RbBaSrO6I (R3)

RbBaSrO6I was modelled from CsSr2O6I (R3) by replacing 50% of the Sr by Ba in an ordered pattern, then replacing Cs by Rb.

The geometry is from PBEsol (our DFT code, 420 eV cutoff) under symmetry constraints. Single-point runs followed with the hybrid HSE06 (our DFT code). Values from the machine-learned potential MACE-MPA-0 follow a separate relaxation.

Computing times, on virtual CPUs of a shared Intel Xeon server
Method | k-points | One run
PBEsol (our DFT code) | 5×5×5 | 1.9 min on 1 CPU
SCAN+rVV10 (VASP) | 5×5×5 | not given
r2SCAN (our DFT code) | 5×5×5 | 86 s on 1 CPU
HSE06 (our DFT code) | 3×3×3 | 2.9 min on 1 CPU
CAM-B3LYP (our DFT code) | 3×3×3 | 4.3 min on 1 CPU
MACE-MPA-0 | n/a | 9.3 s on 1 CPU
One run is the wall time to compute the 10-atom cell from scratch, at fixed geometry with those k-points, plus any analysis of its bands, orbitals and charges, which differs between methods.

Spin-orbit coupling is left out of the properties listed below, though the crystal holds I. The formation energy's elemental references include the I2 molecule.

The crystal is trigonal (R3). Its primitive cell in POSCAR format:
RbBaSrO6I
1.0
3.0249 1.7464 5.7496
-3.0249 1.7464 5.7496
0 -3.4928 5.7496
O Ba Sr I Rb
6 1 1 1 1
Direct
0.8044 0.3178 0.3922
0.3178 0.3922 0.8044
0.3922 0.8044 0.3178
0.492 0.0897 0.5483
0.0897 0.5483 0.492
0.5483 0.492 0.0897
0.8025 0.8025 0.8025
0.2572 0.2572 0.2572
0.4441 0.4441 0.4441
0.0403 0.0403 0.0403

At 0 K, PBEsol finds no imaginary vibration at the zone centre.

Property | PBEsol | HSE06 | MACE-MPA-0
Band gap (eV) | 2.33 | 4.02 | n/a
Formation energy (eV/atom) | −1.771 | n/a | −1.812
Volume per atom (Å³) | 18.22 | n/a | 19.12
Mean static permittivity | 9.9 | n/a | n/a
Bulk modulus (GPa) | 47 | n/a | 45

In PBEsol the gap is direct; the valence edge is mainly O p. CAM-B3LYP typically makes a semiconductor's gap 2.5 eV too wide. The hybrid CAM-B3LYP in our DFT code disagrees on the band gap, giving 7.03 eV.